Relaxed structures from a DFT study of Pb on Si's site in Si3N4 (P63/m)

They can include metastable forms and reference structures, such as a clean host or a free molecule. Learned potentials proposed many of the starting structures, and made any amorphous part.

A periodic cell (N48PbSi35, charge -2), relaxed in HSE06:
84
Lattice="3.8028 -6.5866 5.8122 -7.6055 0 5.8122 -3.8028 -6.5866 -5.8122" pbc="T T T"
N -2.8 -8.723 -2.185
N -2.374 -4.562 -2.21
N -6.317 -6.409 -2.147
N -1.135 -11.117 -0.842
Si -3.595 -9.228 -0.72
N -5.189 -8.524 -0.732
N -8.972 -6.75 -0.722
N -1.457 -6.756 -0.735
Si -6.162 -5.42 -0.735
Si -1.588 -5.045 -0.742
N -4.738 -4.456 -0.722
N -1.38 -1.922 -0.724
Pb -0.08 -12.411 0.718
N -7.593 -8.761 0.715
N -2.823 -8.706 0.721
N 0.011 -8.659 0.736
Si -6.007 -8.079 0.731
Si -1.333 -7.76 0.724
Si -8.948 -7.707 0.734
N -6.182 -6.356 0.736
N -2.386 -4.56 0.724
Si -3.984 -3.913 0.713
N -3.825 -2.193 0.728
Si -2.259 -1.5 0.718
Si -2.545 -11.99 2.231
Si -5.452 -11.621 2.195
N -3.883 -10.929 2.178
Si -3.597 -9.223 2.168
N -5.192 -8.528 2.186
N -8.965 -6.757 2.193
N -1.467 -6.757 2.178
Si -6.167 -5.421 2.195
Si 1.397 -5.42 2.167
Si -1.583 -5.052 2.178
Si -9.06 -4.987 2.179
N -4.766 -4.421 2.17
N 0.007 -4.367 2.182
Si 0.216 -2.659 2.178
Si -7.376 -2.616 2.19
N -1.379 -1.93 2.166
N -1.116 -11.133 2.303
N -7.481 -4.335 2.251
Si -0.213 -10.527 3.563
N -7.618 -8.775 3.634
N -2.785 -8.718 3.615
Si 1.557 -8.116 3.603
Si -8.979 -7.718 3.649
Si -1.37 -7.723 3.604
N -6.178 -6.37 3.643
N 1.266 -6.411 3.588
N -2.433 -4.581 3.627
Si -4.01 -3.89 3.624
N -3.815 -2.185 3.609
Si -2.232 -1.511 3.633
Si -5.171 -1.113 3.643
N -6.223 -11.177 3.672
Si -7.848 -10.503 3.707
N -0.022 -8.802 3.65
Si -6.025 -8.107 3.657
N -6.581 -2.116 3.656
N -3.68 -10.923 5.023
Si 1.253 -5.413 5.023
Si -5.262 -11.567 5.092
Si -3.572 -9.206 5.075
N -5.151 -8.528 5.082
N -1.433 -6.771 5.074
Si -6.21 -5.412 5.095
Si -1.638 -5.049 5.087
N -7.597 -4.365 5.093
N -4.825 -4.364 5.068
N -0.08 -4.344 5.074
Si -7.393 -2.651 5.092
N -5.914 -11.075 6.543
N -2.773 -8.722 6.54
Si -6.071 -8.119 6.539
Si -1.377 -7.706 6.534
N 1.192 -6.367 6.536
N -6.101 -6.33 6.529
N -2.472 -4.615 6.539
Si -4.04 -3.888 6.546
N -6.547 -2.18 6.543
N -5.146 -8.513 8
N -1.433 -6.762 7.996
N -4.813 -4.384 7.999

A periodic cell (N48PbSi35, charge -3, net moment 1 μB), relaxed in HSE06:
84
Lattice="3.8028 -6.5866 5.8122 -7.6055 0 5.8122 -3.8028 -6.5866 -5.8122" pbc="T T T"
N -2.805 -8.695 -2.197
N -6.281 -6.409 -2.166
N -2.394 -4.562 -2.206
N -1.229 -10.938 -0.841
Si -3.567 -9.25 -0.727
N -5.173 -8.536 -0.74
N -8.909 -6.769 -0.724
N -1.451 -6.751 -0.737
Si -6.17 -5.418 -0.749
Si -1.597 -5.039 -0.747
N -4.75 -4.446 -0.72
N -1.4 -1.966 -0.719
Pb -0.036 -12.579 0.731
N -7.565 -8.777 0.709
N -2.828 -8.692 0.721
N 0.019 -8.631 0.741
Si -5.982 -8.084 0.725
Si -1.335 -7.756 0.724
Si -8.908 -7.718 0.734
N -6.168 -6.359 0.728
N -2.395 -4.571 0.727
Si -3.992 -3.917 0.713
N -3.836 -2.196 0.732
Si -2.27 -1.506 0.718
Si -2.514 -11.968 2.219
Si -5.462 -11.63 2.2
N -3.897 -10.945 2.172
Si -3.578 -9.247 2.168
N -5.176 -8.53 2.185
N -8.886 -6.769 2.189
N -1.465 -6.754 2.183
Si -6.185 -5.423 2.191
Si 1.411 -5.409 2.181
Si -9.105 -5.007 2.173
Si -1.579 -5.048 2.18
N -4.78 -4.419 2.17
N 0.013 -4.362 2.185
Si -7.385 -2.632 2.194
Si 0.217 -2.646 2.176
N -1.404 -1.982 2.159
N -1.205 -10.972 2.3
N -7.507 -4.347 2.253
Si -0.239 -10.508 3.549
N -7.603 -8.764 3.627
N -2.799 -8.706 3.624
Si 1.56 -8.108 3.612
Si -8.967 -7.715 3.645
Si -1.377 -7.724 3.608
N -6.165 -6.365 3.646
N 1.304 -6.399 3.602
N -2.439 -4.594 3.629
Si -4.012 -3.893 3.621
N -3.808 -2.19 3.606
Si -2.22 -1.514 3.628
Si -5.165 -1.123 3.643
N -6.242 -11.182 3.666
Si -7.866 -10.484 3.725
N -0.019 -8.783 3.663
Si -6.015 -8.104 3.652
N -6.578 -2.128 3.655
N -3.704 -10.937 5.016
Si 1.295 -5.385 5.036
Si -5.303 -11.589 5.092
Si -3.581 -9.222 5.075
N -5.15 -8.522 5.086
N -1.444 -6.779 5.08
Si -6.209 -5.409 5.097
Si -1.639 -5.058 5.089
N -7.598 -4.364 5.097
N -4.825 -4.359 5.066
N -0.089 -4.359 5.077
Si -7.395 -2.647 5.094
N -5.935 -11.089 6.539
N -2.782 -8.737 6.543
Si -6.064 -8.107 6.543
Si -1.389 -7.715 6.537
N 1.206 -6.368 6.536
N -6.086 -6.317 6.537
N -2.479 -4.637 6.538
Si -4.033 -3.896 6.546
N -6.532 -2.177 6.539
N -5.145 -8.509 8.006
N -1.443 -6.774 7.998
N -4.809 -4.37 7.996

A periodic cell (N48PbSi35, charge -4), relaxed in HSE06:
84
Lattice="3.8028 -6.5866 5.8122 -7.6055 0 5.8122 -3.8028 -6.5866 -5.8122" pbc="T T T"
N -2.801 -8.733 -2.196
N -2.409 -4.586 -2.233
N -6.292 -6.384 -2.135
N -1.217 -11.083 -0.895
Si -1.643 -5.076 -0.776
Si -3.604 -9.223 -0.723
N -5.144 -8.43 -0.725
N -8.946 -6.767 -0.703
N -1.457 -6.789 -0.75
Si -6.148 -5.401 -0.713
N -4.742 -4.42 -0.703
N -1.385 -1.904 -0.725
Pb -0.108 -12.359 0.64
N -7.564 -8.752 0.73
N -2.808 -8.739 0.723
N 0.031 -8.728 0.679
Si -6.002 -8.046 0.735
Si -1.307 -7.82 0.703
Si -8.931 -7.739 0.74
N -2.408 -4.588 0.669
N -3.826 -2.175 0.721
Si -2.268 -1.479 0.717
N -6.164 -6.322 0.76
Si -3.992 -3.905 0.78
N -1.402 -6.819 2.121
Si -1.525 -5.12 2.056
N 0.038 -4.372 2.116
Si -2.536 -11.978 2.239
N -3.873 -10.928 2.247
Si -3.592 -9.227 2.176
N -5.173 -8.508 2.185
N -8.98 -6.771 2.191
Si -6.115 -5.373 2.229
Si -9.057 -5.007 2.186
N -4.737 -4.383 2.244
Si 0.215 -2.666 2.165
Si -7.37 -2.612 2.2
N -1.369 -1.9 2.162
Si -5.415 -11.693 2.319
N -1.111 -11.117 2.296
N -7.484 -4.332 2.263
N -2.376 -4.713 3.412
Si -7.869 -10.53 3.642
Si -0.227 -10.506 3.573
N -7.611 -8.796 3.619
N -0.025 -8.782 3.65
N -2.776 -8.706 3.618
Si -6.031 -8.109 3.648
Si 1.55 -8.088 3.604
Si -8.973 -7.745 3.633
Si -1.372 -7.673 3.625
N -6.226 -6.384 3.639
N 1.25 -6.389 3.572
N -3.771 -2.194 3.635
Si -2.221 -1.489 3.643
N -6.592 -2.109 3.669
Si -5.133 -1.172 3.672
N -6.23 -11.209 3.754
Si -3.818 -3.929 3.869
Si 1.148 -5.373 5.001
Si -5.248 -11.584 5.134
N -3.676 -10.913 5.053
Si -3.561 -9.191 5.081
N -5.143 -8.523 5.074
N -1.475 -6.709 5.076
Si -6.302 -5.429 5.093
Si -1.876 -4.857 5.086
N -7.68 -4.377 5.075
N -5.01 -4.354 5.069
N -0.183 -4.299 5.075
Si -7.403 -2.67 5.093
Si -3.862 -3.927 6.331
Si -6.072 -8.131 6.53
Si -1.376 -7.659 6.526
N -6.151 -6.36 6.523
N 1.177 -6.338 6.533
N -6.566 -2.161 6.534
N -5.91 -11.077 6.567
N -2.776 -8.697 6.552
N -2.443 -4.774 6.75
Si -6.15 -5.393 7.947
N -4.769 -4.379 7.926
N -5.149 -8.505 8.004
N -1.361 -6.813 8.054

A periodic cell (N48PbSi35, charge +2), relaxed in HSE06:
84
Lattice="3.8028 -6.5866 5.8122 -7.6055 0 5.8122 -3.8028 -6.5866 -5.8122" pbc="T T T"
N -2.794 -8.762 -2.185
N -6.264 -6.435 -2.248
N -2.327 -4.585 -2.212
N -4.742 -4.422 -0.875
N -1.116 -11.163 -0.753
Si -6.167 -5.429 -0.824
Si -3.61 -9.265 -0.743
N -5.184 -8.559 -0.745
N -8.968 -6.781 -0.731
N -1.4 -6.8 -0.716
Si -1.542 -5.071 -0.728
N -1.317 -1.933 -0.737
N -7.599 -8.763 0.726
N -2.833 -8.755 0.717
Si -6.007 -8.097 0.708
Si -8.951 -7.712 0.737
Si -1.489 -7.702 0.743
N -6.137 -6.366 0.659
N -2.402 -4.604 0.694
Si -4.003 -3.967 0.669
N -3.823 -2.252 0.697
Si -2.231 -1.615 0.685
N -0.05 -8.775 1.047
Pb -0.371 -11.902 1.169
N -0.415 -9.519 2.041
Si -3.269 -12.522 2.146
Si -6.152 -5.465 2.143
Si 1.374 -5.421 2.129
N -4.772 -4.448 2.13
N -0.001 -4.382 2.148
N -1.367 -1.974 2.142
Si -5.537 -11.519 2.18
N -3.896 -10.967 2.157
Si -3.607 -9.255 2.177
N -5.21 -8.592 2.177
N -8.969 -6.792 2.211
N -1.453 -6.77 2.186
Si -9.026 -5.053 2.165
Si -1.59 -5.039 2.17
N -7.474 -4.375 2.207
Si -7.346 -2.67 2.188
Si 0.23 -2.675 2.163
Si 0.007 -10.334 3.638
N -2.793 -8.75 3.627
Si -6.037 -8.144 3.641
Si 1.676 -8.018 3.641
Si -1.434 -7.689 3.642
N -6.177 -6.415 3.602
N 1.334 -6.366 3.559
N -2.441 -4.599 3.611
Si -4.024 -3.926 3.6
N -3.795 -2.216 3.594
N -6.56 -2.113 3.619
Si -2.197 -1.577 3.615
N -6.273 -11.226 3.67
Si -7.882 -10.548 3.718
Si -8.983 -7.764 3.65
Si -5.135 -1.161 3.67
N -7.628 -8.822 3.752
N 0.041 -8.639 3.807
N -3.718 -10.963 5.01
Si -6.211 -5.458 5.048
Si 1.24 -5.441 5.008
Si -5.308 -11.632 5.081
Si -3.578 -9.252 5.082
N -5.189 -8.599 5.094
N -1.466 -6.764 5.09
Si -1.662 -5.044 5.079
N -7.57 -4.385 5.076
N -4.845 -4.391 5.057
N -0.084 -4.377 5.082
Si -7.342 -2.67 5.08
N -5.979 -11.183 6.544
N -2.782 -8.711 6.548
Si -1.356 -7.754 6.491
N 1.181 -6.486 6.455
N -6.203 -6.42 6.505
N -2.518 -4.622 6.525
Si -4.078 -3.876 6.531
N -6.565 -2.137 6.535
Si -5.95 -8.136 6.56
N -5.147 -8.562 8.017
N -1.167 -6.71 7.983
N -4.843 -4.391 7.992

A periodic cell (N48PbSi35, charge +1, net moment 1 μB), relaxed in HSE06:
84
Lattice="3.8028 -6.5866 5.8122 -7.6055 0 5.8122 -3.8028 -6.5866 -5.8122" pbc="T T T"
N -2.788 -8.751 -2.17
N -2.391 -4.586 -2.186
N -6.274 -6.444 -2.125
Si -4.006 -3.961 -2.092
N -1.173 -11.105 -1.012
Si -3.594 -9.286 -0.731
N -5.167 -8.568 -0.71
N -8.973 -6.812 -0.741
N -1.451 -6.747 -0.731
Si -6.194 -5.46 -0.705
Si -1.571 -5.013 -0.722
N -4.782 -4.451 -0.655
N -1.377 -1.956 -0.749
Pb -0.307 -10.59 0.731
N -7.594 -8.781 0.749
N -2.748 -8.803 0.732
N 0.041 -8.515 0.732
Si -6.004 -8.113 0.739
Si -8.968 -7.73 0.73
Si -1.481 -7.62 0.732
N -6.181 -6.395 0.749
N -2.388 -4.574 0.739
N -3.788 -2.196 0.692
Si -2.198 -1.516 0.719
Si -3.984 -3.912 0.76
Si -2.543 -12.096 2.244
Si -5.429 -11.669 2.165
N -3.852 -10.99 2.166
Si -3.597 -9.287 2.193
N -5.176 -8.565 2.194
N -8.967 -6.814 2.21
N -1.461 -6.748 2.195
Si -6.18 -5.445 2.19
Si 1.387 -5.4 2.168
Si -9.101 -5.088 2.212
Si -1.575 -5.016 2.196
N -7.535 -4.392 2.223
N -4.788 -4.426 2.186
N 0.017 -4.364 2.187
Si -7.354 -2.683 2.183
Si 0.221 -2.648 2.176
N -1.369 -1.96 2.178
N -1.167 -11.12 2.466
N -0.015 -8.818 3.527
N -6.222 -11.214 3.635
Si -7.808 -10.524 3.551
N -2.785 -8.757 3.628
Si 1.591 -8.13 3.598
Si -1.394 -7.738 3.618
N -6.179 -6.386 3.646
N 1.305 -6.432 3.563
N -2.421 -4.598 3.639
Si -4.002 -3.911 3.623
N -6.572 -2.157 3.631
N -3.793 -2.214 3.61
Si -2.208 -1.554 3.647
Si -5.157 -1.163 3.623
Si -5.99 -8.102 3.653
Si -8.995 -7.742 3.657
N -7.598 -8.796 3.757
N -3.737 -10.981 5.046
Si 1.261 -5.505 5.021
Si -5.306 -11.681 5.051
Si -3.557 -9.275 5.087
N -5.142 -8.553 5.094
N -1.394 -6.804 5.074
Si -6.206 -5.391 5.065
Si -1.622 -5.078 5.086
N -7.587 -4.363 5.092
N -4.819 -4.377 5.056
N -0.045 -4.403 5.092
Si -7.382 -2.644 5.08
N -5.994 -11.256 6.539
N -2.762 -8.769 6.538
Si -5.876 -7.987 6.534
Si -1.367 -7.747 6.53
N 1.4 -6.372 6.535
N -6.114 -6.305 6.52
N -2.457 -4.643 6.528
Si -4.014 -3.902 6.499
N -6.585 -2.14 6.537
N -4.818 -4.387 7.935
N -5.142 -8.552 7.977
N -1.388 -6.799 7.979

A periodic cell (N48PbSi35), relaxed in DD-RSH-CAM:
84
Lattice="3.8028 -6.5866 5.8122 -7.6055 0 5.8122 -3.8028 -6.5866 -5.8122" pbc="T T T"
N -2.791 -8.758 -2.174
N -2.396 -4.582 -2.189
N -6.274 -6.436 -2.127
Si -4.012 -3.949 -2.083
N -1.148 -11.109 -1.005
Si -3.591 -9.278 -0.728
N -5.167 -8.559 -0.711
N -8.985 -6.819 -0.743
N -1.472 -6.749 -0.743
Si -6.202 -5.453 -0.703
Si -1.58 -5.028 -0.728
N -1.382 -1.953 -0.742
N -4.783 -4.461 -0.645
Pb -0.299 -10.477 0.727
N -7.597 -8.782 0.72
N -2.741 -8.8 0.73
N 0.038 -8.478 0.735
Si -6.01 -8.11 0.737
Si -8.975 -7.738 0.727
Si -1.425 -7.635 0.729
N -2.39 -4.574 0.738
N -3.797 -2.196 0.723
Si -2.209 -1.514 0.722
N -6.192 -6.391 0.751
Si -3.986 -3.913 0.765
Si -2.518 -12.081 2.239
Si -5.419 -11.668 2.166
N -3.841 -10.988 2.165
Si -3.596 -9.278 2.187
N -5.174 -8.559 2.187
N -8.98 -6.817 2.201
N -1.486 -6.752 2.201
Si -6.191 -5.44 2.194
Si 1.385 -5.406 2.163
Si -9.118 -5.091 2.203
Si -1.581 -5.033 2.197
N -7.548 -4.39 2.219
N -4.789 -4.431 2.193
N 0.01 -4.368 2.186
Si -7.382 -2.676 2.181
Si 0.213 -2.654 2.178
N -1.373 -1.955 2.181
N -1.142 -11.121 2.456
Si -7.811 -10.517 3.541
N -6.221 -11.215 3.629
N -2.79 -8.761 3.629
N -0.025 -8.82 3.618
Si -6.01 -8.111 3.646
Si 1.567 -8.137 3.602
Si -8.987 -7.751 3.649
Si -1.39 -7.745 3.623
N -6.186 -6.385 3.645
N 1.306 -6.429 3.566
N -2.415 -4.59 3.644
Si -3.998 -3.909 3.626
N -6.582 -2.164 3.63
N -3.798 -2.211 3.612
Si -2.214 -1.547 3.648
Si -5.168 -1.168 3.622
N -7.603 -8.802 3.664
N -3.749 -10.981 5.048
Si 1.285 -5.494 5.021
Si -5.321 -11.686 5.056
Si -3.581 -9.268 5.082
N -5.16 -8.551 5.091
N -1.41 -6.803 5.081
Si -6.209 -5.393 5.067
Si -1.611 -5.078 5.087
N -7.595 -4.367 5.089
N -4.816 -4.381 5.054
N -0.035 -4.4 5.091
Si -7.395 -2.649 5.08
N -6.019 -11.278 6.535
N -2.777 -8.772 6.536
Si -5.95 -8.003 6.532
Si -1.379 -7.752 6.533
N 1.395 -6.371 6.535
N -6.112 -6.299 6.516
N -2.447 -4.638 6.529
Si -4.01 -3.905 6.499
N -6.592 -2.15 6.536
N -4.818 -4.398 7.926
N -5.161 -8.548 7.977
N -1.401 -6.801 7.982

A periodic cell (N48PbSi35, charge -1, net moment 1 μB), relaxed in DD-RSH-CAM:
84
Lattice="3.8028 -6.5866 5.8122 -7.6055 0 5.8122 -3.8028 -6.5866 -5.8122" pbc="T T T"
N -2.808 -8.724 -2.183
N -2.372 -4.578 -2.21
N -6.309 -6.406 -2.146
N -1.138 -11.116 -0.842
Si -3.613 -9.236 -0.728
N -5.196 -8.525 -0.729
N -8.968 -6.765 -0.722
N -1.443 -6.762 -0.733
Si -6.16 -5.416 -0.736
Si -1.583 -5.037 -0.743
N -4.74 -4.441 -0.726
N -1.392 -1.928 -0.728
Pb -0.076 -12.403 0.719
N -7.592 -8.763 0.737
N -2.832 -8.713 0.723
N 0.017 -8.638 0.728
Si -6.012 -8.073 0.732
Si -8.952 -7.718 0.733
Si -1.422 -7.708 0.722
N -6.174 -6.351 0.735
N -2.389 -4.576 0.723
Si -3.982 -3.912 0.711
N -3.824 -2.194 0.706
Si -2.261 -1.496 0.719
Si -2.545 -11.992 2.234
Si -5.45 -11.635 2.194
N -3.885 -10.934 2.179
Si -3.614 -9.235 2.176
N -5.201 -8.527 2.189
N -8.958 -6.774 2.197
N -1.448 -6.764 2.176
Si -6.161 -5.413 2.19
Si 1.401 -5.398 2.179
Si -9.055 -5.004 2.178
Si -1.58 -5.044 2.178
N -4.765 -4.412 2.169
N 0.006 -4.363 2.182
Si 0.206 -2.652 2.175
Si -7.371 -2.626 2.19
N -1.389 -1.933 2.166
N -1.121 -11.131 2.3
N -7.485 -4.339 2.25
Si -0.211 -10.543 3.559
N -0.021 -8.801 3.554
N -2.797 -8.717 3.616
Si 1.559 -8.102 3.609
Si -8.991 -7.728 3.646
Si -1.382 -7.731 3.61
N -6.175 -6.36 3.643
N 1.274 -6.404 3.587
N -2.432 -4.598 3.625
Si -4.004 -3.892 3.623
N -3.813 -2.188 3.611
Si -2.235 -1.506 3.635
Si -5.173 -1.123 3.641
N -6.217 -11.186 3.673
Si -7.839 -10.519 3.712
N -7.615 -8.775 3.728
Si -6.024 -8.09 3.653
N -6.59 -2.119 3.653
N -3.685 -10.927 5.025
Si 1.253 -5.41 5.026
Si -5.259 -11.587 5.093
Si -3.569 -9.218 5.078
N -5.154 -8.519 5.084
N -1.426 -6.783 5.071
Si -6.204 -5.391 5.085
Si -1.637 -5.059 5.087
N -7.597 -4.362 5.093
N -4.816 -4.361 5.07
N -0.082 -4.348 5.074
Si -7.398 -2.647 5.092
N -5.91 -11.093 6.544
N -2.782 -8.721 6.54
Si -5.976 -8.055 6.538
Si -1.379 -7.713 6.535
N 1.2 -6.363 6.537
N -6.11 -6.313 6.531
N -2.468 -4.626 6.539
Si -4.027 -3.889 6.548
N -6.554 -2.184 6.541
N -5.152 -8.509 7.998
N -1.428 -6.773 7.994
N -4.806 -4.375 8.002

A periodic cell (N48PbSi35, charge -2), relaxed in DD-RSH-CAM:
84
Lattice="3.8028 -6.5866 5.8122 -7.6055 0 5.8122 -3.8028 -6.5866 -5.8122" pbc="T T T"
N -2.805 -8.726 -2.184
N -2.372 -4.568 -2.212
N -6.314 -6.407 -2.143
N -1.136 -11.121 -0.858
Si -3.601 -9.23 -0.72
N -5.192 -8.523 -0.73
N -8.97 -6.761 -0.724
N -1.46 -6.758 -0.738
Si -6.159 -5.416 -0.732
Si -1.586 -5.048 -0.744
N -4.737 -4.451 -0.716
N -1.386 -1.922 -0.725
Pb -0.09 -12.382 0.719
N -7.593 -8.761 0.716
N -2.825 -8.71 0.721
N 0.014 -8.63 0.735
Si -6.01 -8.075 0.732
Si -1.338 -7.753 0.724
Si -8.954 -7.714 0.734
N -6.179 -6.352 0.738
N -2.385 -4.565 0.724
Si -3.978 -3.911 0.716
N -3.823 -2.191 0.729
Si -2.259 -1.495 0.719
Si -2.544 -11.99 2.236
Si -5.449 -11.628 2.194
N -3.882 -10.931 2.18
Si -3.603 -9.224 2.168
N -5.196 -8.526 2.186
N -8.964 -6.767 2.193
N -1.47 -6.758 2.181
Si -6.161 -5.416 2.196
Si 1.399 -5.413 2.166
Si -1.581 -5.055 2.179
Si -9.052 -4.999 2.181
N -4.762 -4.416 2.172
N 0.006 -4.366 2.182
N -7.48 -4.337 2.249
Si 0.21 -2.657 2.178
Si -7.382 -2.618 2.189
N -1.385 -1.929 2.169
N -1.119 -11.136 2.318
Si -0.21 -10.527 3.571
N -7.617 -8.776 3.635
N -0.023 -8.801 3.648
N -2.791 -8.72 3.615
Si 1.553 -8.112 3.601
Si -8.982 -7.724 3.65
Si -1.375 -7.727 3.605
N -6.176 -6.364 3.643
N 1.268 -6.408 3.584
N -2.429 -4.584 3.629
Si -4.004 -3.89 3.625
N -3.814 -2.186 3.611
Si -2.234 -1.507 3.635
Si -5.174 -1.121 3.642
N -6.219 -11.184 3.672
Si -7.843 -10.504 3.699
Si -6.027 -8.102 3.657
N -6.585 -2.119 3.654
N -3.68 -10.925 5.023
Si 1.254 -5.412 5.018
Si -5.254 -11.58 5.089
Si -3.577 -9.208 5.074
N -5.154 -8.526 5.082
N -1.432 -6.776 5.075
Si -6.206 -5.404 5.093
Si -1.635 -5.054 5.087
N -7.598 -4.363 5.09
N -4.818 -4.362 5.067
N -0.079 -4.347 5.074
Si -7.4 -2.649 5.091
N -5.899 -11.097 6.542
N -2.778 -8.724 6.54
Si -6.068 -8.103 6.538
Si -1.381 -7.712 6.534
N 1.199 -6.361 6.537
N -6.1 -6.317 6.527
N -2.467 -4.618 6.539
Si -4.033 -3.888 6.544
N -6.554 -2.183 6.542
N -5.151 -8.513 7.999
N -1.431 -6.769 7.995
N -4.809 -4.382 7.995

A periodic cell (N48PbSi35, charge -3, net moment 1 μB), relaxed in DD-RSH-CAM:
84
Lattice="3.8028 -6.5866 5.8122 -7.6055 0 5.8122 -3.8028 -6.5866 -5.8122" pbc="T T T"
N -2.809 -8.701 -2.195
N -6.281 -6.406 -2.161
N -2.39 -4.566 -2.207
N -1.23 -10.948 -0.862
Si -3.574 -9.25 -0.726
N -5.178 -8.534 -0.739
N -8.91 -6.779 -0.726
N -1.455 -6.753 -0.74
Si -6.166 -5.414 -0.745
Si -1.594 -5.042 -0.748
N -4.748 -4.442 -0.714
N -1.406 -1.964 -0.721
Pb -0.041 -12.562 0.733
N -7.566 -8.777 0.71
N -2.828 -8.698 0.72
N 0.022 -8.604 0.74
Si -5.985 -8.079 0.726
Si -1.34 -7.751 0.724
Si -8.913 -7.725 0.733
N -6.166 -6.354 0.73
N -2.393 -4.575 0.727
Si -3.986 -3.915 0.715
N -3.835 -2.195 0.732
Si -2.27 -1.5 0.719
Si -2.515 -11.967 2.224
Si -5.457 -11.635 2.199
N -3.897 -10.946 2.173
Si -3.586 -9.246 2.167
N -5.181 -8.526 2.186
N -8.888 -6.779 2.189
N -1.47 -6.755 2.187
Si -6.179 -5.418 2.192
Si 1.413 -5.402 2.178
Si -1.577 -5.051 2.18
Si -9.095 -5.018 2.177
N -4.774 -4.415 2.172
N 0.011 -4.361 2.185
Si -7.39 -2.633 2.194
Si 0.211 -2.645 2.177
N -1.408 -1.978 2.16
N -1.207 -10.98 2.32
N -7.504 -4.348 2.252
Si -0.235 -10.509 3.556
N -7.603 -8.765 3.629
N -2.805 -8.708 3.623
Si 1.555 -8.104 3.61
Si -8.971 -7.721 3.646
Si -1.382 -7.729 3.609
N -6.164 -6.36 3.646
N 1.302 -6.397 3.597
N -2.435 -4.596 3.63
Si -4.005 -3.893 3.622
N -3.807 -2.191 3.607
Si -2.223 -1.509 3.63
Si -5.168 -1.13 3.642
N -6.236 -11.186 3.665
Si -7.861 -10.486 3.716
N -0.021 -8.783 3.661
Si -6.018 -8.099 3.654
N -6.582 -2.131 3.655
N -3.701 -10.937 5.016
Si 1.293 -5.384 5.03
Si -5.294 -11.6 5.088
Si -3.586 -9.222 5.074
N -5.153 -8.52 5.086
N -1.444 -6.783 5.081
Si -6.204 -5.4 5.096
Si -1.635 -5.062 5.089
N -7.598 -4.363 5.094
N -4.818 -4.358 5.065
N -0.089 -4.36 5.076
Si -7.401 -2.645 5.093
N -5.916 -11.113 6.539
N -2.787 -8.738 6.543
Si -6.062 -8.091 6.542
Si -1.393 -7.72 6.536
N 1.212 -6.363 6.536
N -6.085 -6.305 6.534
N -2.473 -4.638 6.538
Si -4.025 -3.896 6.544
N -6.539 -2.18 6.539
N -5.15 -8.509 8.004
N -1.441 -6.779 7.997
N -4.804 -4.37 7.99

A periodic cell (N48PbSi35, charge -4), relaxed in DD-RSH-CAM:
84
Lattice="3.8028 -6.5866 5.8122 -7.6055 0 5.8122 -3.8028 -6.5866 -5.8122" pbc="T T T"
N -2.805 -8.734 -2.195
N -2.404 -4.59 -2.233
N -6.291 -6.382 -2.131
N -1.214 -11.087 -0.906
N -1.459 -6.79 -0.752
Si -1.638 -5.077 -0.776
Si -3.609 -9.222 -0.722
N -5.148 -8.429 -0.723
N -8.947 -6.777 -0.706
Si -6.146 -5.397 -0.711
N -4.74 -4.418 -0.7
N -1.391 -1.904 -0.727
Pb -0.107 -12.334 0.644
N -7.566 -8.75 0.731
N -2.811 -8.74 0.724
N 0.031 -8.701 0.681
Si -6.006 -8.043 0.735
Si -1.314 -7.812 0.705
Si -8.936 -7.743 0.74
N -2.404 -4.592 0.669
N -3.824 -2.174 0.722
Si -2.268 -1.474 0.718
N -6.162 -6.32 0.76
Si -3.986 -3.905 0.779
N -1.408 -6.818 2.126
Si -1.526 -5.12 2.061
N 0.035 -4.37 2.118
Si -2.537 -11.978 2.246
N -3.872 -10.931 2.246
Si -3.599 -9.228 2.176
N -5.178 -8.506 2.185
N -8.977 -6.78 2.193
Si -6.112 -5.37 2.227
Si -9.051 -5.017 2.187
N -4.734 -4.383 2.24
Si 0.209 -2.664 2.165
Si -7.376 -2.615 2.198
N -1.375 -1.899 2.164
Si -5.414 -11.697 2.315
N -1.114 -11.12 2.31
N -7.484 -4.334 2.262
N -2.374 -4.712 3.416
Si -7.863 -10.531 3.638
Si -0.222 -10.508 3.578
N -7.611 -8.797 3.62
N -0.026 -8.783 3.648
N -2.783 -8.709 3.618
Si -6.034 -8.104 3.648
Si 1.546 -8.085 3.602
Si -8.976 -7.75 3.634
Si -1.378 -7.68 3.624
N -6.223 -6.379 3.639
N 1.252 -6.387 3.568
N -3.772 -2.192 3.635
Si -2.224 -1.486 3.646
N -6.596 -2.114 3.667
Si -5.138 -1.177 3.669
N -6.224 -11.214 3.752
Si -3.814 -3.927 3.866
Si 1.152 -5.372 4.996
Si -5.243 -11.595 5.13
N -3.677 -10.915 5.053
Si -3.568 -9.194 5.081
N -5.147 -8.521 5.074
N -1.474 -6.717 5.076
Si -6.295 -5.421 5.091
Si -1.869 -4.862 5.086
N -7.678 -4.375 5.074
N -5 -4.356 5.069
N -0.178 -4.3 5.074
Si -7.408 -2.667 5.092
Si -3.857 -3.926 6.332
Si -6.071 -8.116 6.529
Si -1.38 -7.667 6.526
N -6.15 -6.348 6.521
N 1.184 -6.332 6.533
N -6.571 -2.164 6.534
N -5.895 -11.095 6.565
N -2.781 -8.701 6.551
N -2.437 -4.771 6.746
Si -6.151 -5.386 7.946
N -4.765 -4.38 7.926
N -5.153 -8.504 8.003
N -1.365 -6.818 8.052
